Relaxed structures: ReOF2

In a sheet of ReOF2, one Re atom in 8 was replaced by Mn or Bi. All runs used one cell of 32 atoms, in which the atoms and the in-plane lattice relaxed.

A sheet of ReOF2, relaxed in r2SCAN+rVV10:
32
Lattice="5.4404 -7.4129 0 5.4404 7.4129 0 0 0 17.6757" pbc="T T F"
F 3.238 -3.706 6.557
F 3.238 0 6.557
F 8.679 0 6.557
F 3.238 3.706 6.557
F 6.056 -3.706 7.716
F 0.615 0 7.716
F 6.056 0 7.716
F 6.056 3.706 7.716
Re 3.745 -3.706 8.337
O 3.945 -1.853 8.286
O 9.385 -1.853 8.286
Re 3.745 0 8.337
Re 9.185 0 8.337
O 3.945 1.853 8.286
O 9.385 1.853 8.286
Re 3.745 3.706 8.337
Re 7.136 -3.706 9.339
Re 1.696 0 9.339
Re 7.136 0 9.339
Re 7.136 3.706 9.339
O 1.496 -1.853 9.39
O 6.936 -1.853 9.39
O 1.496 1.853 9.39
O 6.936 1.853 9.39
F 4.825 -3.706 9.959
F 4.825 0 9.959
F 10.265 0 9.959
F 4.825 3.706 9.959
F 7.642 -3.706 11.119
F 2.202 0 11.119
F 7.642 0 11.119
F 7.642 3.706 11.119

A sheet of ReOF2, relaxed in HSE06:
32
Lattice="5.5035 -7.3798 0 5.5035 7.3798 0 0 0 17.6757" pbc="T T F"
F 3.302 -3.69 6.555
F 3.302 0 6.555
F 8.805 0 6.555
F 3.302 3.69 6.555
F 6.13 -3.69 7.733
F 0.626 0 7.733
F 6.13 0 7.733
F 6.13 3.69 7.733
Re 3.777 -3.69 8.341
O 3.947 -1.845 8.294
O 9.45 -1.845 8.294
Re 3.777 0 8.341
Re 9.281 0 8.341
O 3.947 1.845 8.294
O 9.45 1.845 8.294
Re 3.777 3.69 8.341
Re 7.23 -3.69 9.334
Re 1.726 0 9.334
Re 7.23 0 9.334
Re 7.23 3.69 9.334
O 1.557 -1.845 9.382
O 7.06 -1.845 9.382
O 1.557 1.845 9.382
O 7.06 1.845 9.382
F 4.877 -3.69 9.942
F 4.877 0 9.942
F 10.381 0 9.942
F 4.877 3.69 9.942
F 7.705 -3.69 11.12
F 2.202 0 11.12
F 7.705 0 11.12
F 7.705 3.69 11.12

A sheet of ReOF2, relaxed in HSEsol:
32
Lattice="5.4236 -7.3495 0 5.4236 7.3495 0 0 0 17.6757" pbc="T T F"
F 3.24 -3.675 6.565
F 3.24 0 6.565
F 8.664 0 6.565
F 3.24 3.675 6.565
F 6.025 -3.675 7.738
F 0.602 0 7.738
F 6.025 0 7.738
F 6.025 3.675 7.738
Re 3.731 -3.675 8.337
O 3.896 -1.837 8.293
O 9.32 -1.837 8.293
Re 3.731 0 8.337
Re 9.154 0 8.337
O 3.896 1.837 8.293
O 9.32 1.837 8.293
Re 3.731 3.675 8.337
Re 7.117 -3.675 9.339
Re 1.693 0 9.339
Re 7.117 0 9.339
Re 7.117 3.675 9.339
O 1.527 -1.837 9.383
O 6.951 -1.837 9.383
O 1.527 1.837 9.383
O 6.951 1.837 9.383
F 4.822 -3.675 9.937
F 4.822 0 9.937
F 10.245 0 9.937
F 4.822 3.675 9.937
F 7.607 -3.675 11.111
F 2.183 0 11.111
F 7.607 0 11.111
F 7.607 3.675 11.111

Mn substituting for Re in a sheet of ReOF2, 1 in 8, spin-polarized, relaxed in r2SCAN:
32
Lattice="5.4658 -7.4008 0 5.4658 7.4008 0 0 0 17.6757" pbc="T T F"
F 8.702 0 6.5
F 3.277 -3.628 6.563
F 3.387 0 6.567
F 3.277 3.628 6.563
F 6.097 -3.775 7.734
F 0.603 0 7.694
F 6.097 3.775 7.734
F 6.044 0 7.799
Re 9.331 0 8.247
Re 3.768 -3.716 8.344
O 3.975 -1.843 8.342
O 9.363 -1.839 8.259
O 3.975 1.843 8.342
O 9.363 1.839 8.259
Re 3.768 3.716 8.344
Re 3.835 0 8.36
O 1.487 -1.813 9.35
O 1.487 1.813 9.35
Re 7.171 -3.636 9.352
O 6.92 -1.89 9.425
Re 1.713 0 9.356
Mn 7.029 0 9.38
O 6.92 1.89 9.425
Re 7.171 3.636 9.352
F 10.301 0 9.933
F 4.833 -3.744 9.964
F 4.839 0 10.008
F 4.833 3.744 9.964
F 7.72 0 10.968
F 7.683 -3.86 11.109
F 2.256 0 11.115
F 7.683 3.86 11.109

Mn substituting for Re in a sheet of ReOF2, 1 in 8, spin-polarized, relaxed in PBEsol (doubtful):
32
Lattice="5.4345 -7.3711 0 5.4345 7.3711 0 0 0 17.6757" pbc="T T F"
F 3.286 -3.658 6.534
F 3.424 0 6.546
F 3.286 3.658 6.534
F 8.568 0 6.557
F 6.055 -3.75 7.722
F 0.601 0 7.73
F 6.055 3.75 7.722
F 6.008 0 7.797
Re 3.771 -3.688 8.323
O 3.926 -1.842 8.324
O 9.281 -1.822 8.276
Re 9.121 0 8.326
O 3.926 1.842 8.324
O 9.281 1.822 8.276
Re 3.771 3.688 8.323
Re 3.849 0 8.356
Re 1.698 0 9.347
Mn 7.068 0 9.349
Re 7.125 -3.62 9.353
O 6.94 -1.856 9.384
O 1.52 -1.822 9.366
O 1.52 1.822 9.366
O 6.94 1.856 9.384
Re 7.125 3.62 9.353
F 4.832 -3.734 9.959
F 4.846 0 10.008
F 10.152 0 9.956
F 4.832 3.734 9.959
F 7.59 0 10.999
F 7.643 -3.778 11.118
F 2.221 0 11.121
F 7.643 3.778 11.118

Mn substituting for Re in a sheet of ReOF2, 1 in 8, spin-polarized, relaxed in r2SCAN+rVV10:
32
Lattice="5.4288 -7.3911 0 5.4288 7.3911 0 0 0 17.6757" pbc="T T F"
F 8.624 0 6.504
F 3.246 -3.619 6.564
F 3.355 0 6.57
F 3.246 3.619 6.564
F 6.051 -3.767 7.731
F 0.597 0 7.691
F 6.051 3.767 7.731
F 6.008 0 7.794
Re 9.261 0 8.247
Re 3.747 -3.71 8.341
O 3.956 -1.841 8.342
O 9.303 -1.837 8.256
O 3.956 1.841 8.342
O 9.303 1.837 8.256
Re 3.747 3.71 8.341
Re 3.813 0 8.358
O 1.469 -1.813 9.349
O 1.469 1.813 9.349
Re 7.119 -3.632 9.355
O 6.871 -1.885 9.426
Re 1.697 0 9.358
Mn 6.984 0 9.38
O 6.871 1.885 9.426
Re 7.119 3.632 9.355
F 10.23 0 9.935
F 4.806 -3.741 9.967
F 4.817 0 10.009
F 4.806 3.741 9.967
F 7.675 0 10.967
F 7.641 -3.855 11.108
F 2.244 0 11.115
F 7.641 3.855 11.108

Bi substituting for Re in a sheet of ReOF2, 1 in 8, relaxed in r2SCAN:
32
Lattice="5.4332 -7.4539 0 5.4332 7.4539 0 0 0 17.6757" pbc="T T F"
F 3.286 -3.65 6.432
F 3.286 3.65 6.432
F 3.447 0 6.53
F 8.223 0 6.514
F 6.07 -3.883 7.644
F 6.07 3.883 7.644
F 0.622 0 7.716
Re 9.496 0 7.83
F 5.923 0 7.93
O 9.357 -1.796 7.964
O 9.357 1.796 7.964
Re 3.762 -3.71 8.224
Re 3.762 3.71 8.224
O 3.975 -1.864 8.295
Re 3.978 0 8.313
O 3.975 1.864 8.295
Re 7.149 -3.752 9.265
O 1.564 -1.77 9.345
O 1.564 1.77 9.345
Re 7.149 3.752 9.265
O 6.776 -2.054 9.447
O 6.776 2.054 9.447
Re 1.825 0 9.461
F 10.236 0 9.691
F 4.808 -3.977 9.845
F 4.808 3.977 9.845
F 4.914 0 10.142
Bi 7.119 0 10.274
F 7.729 -3.933 11.026
F 7.729 3.933 11.026
F 2.452 0 11.19
F 6.674 0 12.247

Bi substituting for Re in a sheet of ReOF2, 1 in 8, relaxed in PBEsol:
32
Lattice="5.467 -7.4612 0 5.467 7.4612 0 0 0 17.6757" pbc="T T F"
F 3.334 -3.643 6.426
F 3.334 3.643 6.426
F 3.43 0 6.543
F 8.228 0 6.632
F 6.123 -3.942 7.633
F 6.123 3.942 7.633
F 0.592 0 7.781
F 5.904 0 7.887
Re 9.529 0 7.914
O 9.41 -1.814 8.004
O 9.41 1.814 8.004
Re 3.796 -3.718 8.223
Re 3.796 3.718 8.223
O 3.981 -1.863 8.301
Re 3.964 0 8.324
O 3.981 1.863 8.301
Re 7.195 -3.761 9.251
O 6.803 -2.059 9.348
O 6.803 2.059 9.348
Re 7.195 3.761 9.251
O 1.589 -1.78 9.378
O 1.589 1.78 9.378
Re 1.83 0 9.484
F 4.834 -3.944 9.849
F 10.264 0 9.752
F 4.834 3.944 9.849
F 4.893 0 10.123
Bi 7.166 0 10.133
F 7.763 -3.867 11.02
F 7.763 3.867 11.02
F 2.478 0 11.204
F 7.006 0 12.167

Bi substituting for Re in a sheet of ReOF2, 1 in 8, relaxed in r2SCAN+rVV10:
32
Lattice="5.3823 -7.4377 0 5.3823 7.4377 0 0 0 17.6757" pbc="T T F"
F 3.23 -3.625 6.436
F 3.23 3.625 6.436
F 3.422 0 6.541
F 8.156 0 6.465
F 6.002 -3.87 7.645
F 6.002 3.87 7.645
F 0.623 0 7.709
Re 9.4 0 7.808
F 5.9 0 7.933
O 9.26 -1.794 7.95
O 9.26 1.794 7.95
Re 3.725 -3.704 8.222
Re 3.725 3.704 8.222
O 3.948 -1.861 8.304
Re 3.954 0 8.322
O 3.948 1.861 8.304
Re 7.072 -3.741 9.276
O 1.54 -1.768 9.349
O 1.54 1.768 9.349
Re 7.072 3.741 9.276
O 6.7 -2.041 9.455
Re 1.805 0 9.467
O 6.7 2.041 9.455
F 10.129 0 9.68
F 4.764 -3.982 9.851
F 4.764 3.982 9.851
F 4.884 0 10.143
Bi 7.095 0 10.27
F 7.662 -3.921 11.032
F 7.662 3.921 11.032
F 2.432 0 11.195
F 6.628 0 12.237

Bi substituting for Re in a sheet of ReOF2, 1 in 8, relaxed in HSE06:
32
Lattice="5.4786 -7.4307 0 5.4786 7.4307 0 0 0 17.6757" pbc="T T F"
F 3.313 -3.708 6.439
F 3.313 3.708 6.439
F 3.449 0 6.492
F 8.349 0 6.516
F 6.147 -3.863 7.656
F 0.612 0 7.723
F 6.147 3.863 7.656
F 5.911 0 7.895
Re 9.598 0 7.855
O 9.443 -1.772 7.989
O 9.443 1.772 7.989
Re 3.774 -3.682 8.226
Re 3.774 3.682 8.226
O 3.976 -1.861 8.259
Re 4.012 0 8.263
O 3.976 1.861 8.259
Re 7.228 -3.741 9.253
O 1.584 -1.748 9.323
O 1.584 1.748 9.323
Re 7.228 3.741 9.253
O 6.886 -2.052 9.475
Re 1.854 0 9.461
O 6.886 2.052 9.475
F 10.337 0 9.705
F 4.831 -3.953 9.818
F 4.831 3.953 9.818
F 4.971 0 10.124
Bi 7.112 0 10.38
F 7.794 -3.973 11.008
F 7.794 3.973 11.008
F 2.513 0 11.174
F 6.641 0 12.33

Bi substituting for Re in a sheet of ReOF2, 1 in 8, relaxed in HSEsol:
32
Lattice="5.3823 -7.3933 0 5.3823 7.3933 0 0 0 17.6757" pbc="T T F"
F 3.235 -3.674 6.453
F 3.419 0 6.515
F 8.199 0 6.493
F 3.235 3.674 6.453
F 6.009 -3.839 7.666
F 0.612 0 7.719
F 6.009 3.839 7.666
Re 9.419 0 7.842
F 5.863 0 7.941
O 9.269 -1.768 7.985
O 9.269 1.768 7.985
Re 3.714 -3.666 8.227
Re 3.714 3.666 8.227
O 3.92 -1.85 8.274
Re 3.954 0 8.286
O 3.92 1.85 8.274
Re 7.084 -3.722 9.266
O 1.545 -1.745 9.323
O 1.545 1.745 9.323
Re 7.084 3.722 9.266
O 6.736 -2.038 9.474
Re 1.809 0 9.459
O 6.736 2.038 9.474
F 10.16 0 9.686
F 4.758 -3.948 9.822
F 4.758 3.948 9.822
F 4.885 0 10.124
Bi 7.032 0 10.326
F 7.665 -3.946 11.004
F 7.665 3.946 11.004
F 2.457 0 11.165
F 6.555 0 12.267
